Relaxed structures: CsRbZrCl6

In CsRbZrCl6, every Zr atom was replaced by Ti, Sn or Hf. Each began in the structure of CsRbZrCl6, and the atoms and the lattice relaxed within its symmetry.

CsRbTiCl6 (F-43m), relaxed in PBE (VASP):
{"group": "F-43m", "cell": {"a": 10.409}, "sites": [["Cl", "24f", 0, 0, 0.2272], ["Cs", "4c", 0.25, 0.25, 0.25], ["Rb", "4d", 0.25, 0.25, 0.75], ["Ti", "4a", 0, 0, 0]]}

CsRbSnCl6 (F-43m), relaxed in PBE (VASP):
{"group": "F-43m", "cell": {"a": 10.587}, "sites": [["Cl", "24f", 0, 0, 0.2338], ["Cs", "4c", 0.25, 0.25, 0.25], ["Rb", "4d", 0.25, 0.25, 0.75], ["Sn", "4a", 0, 0, 0]]}

CsRbTiCl6 (F-43m), held on the lattice of CsRbZrCl6, relaxed in PBE (VASP):
{"group": "F-43m", "cell": {"a": 10.603}, "sites": [["Cl", "24f", 0, 0, 0.2233], ["Cs", "4c", 0.25, 0.25, 0.25], ["Rb", "4d", 0.25, 0.25, 0.75], ["Ti", "4a", 0, 0, 0]]}
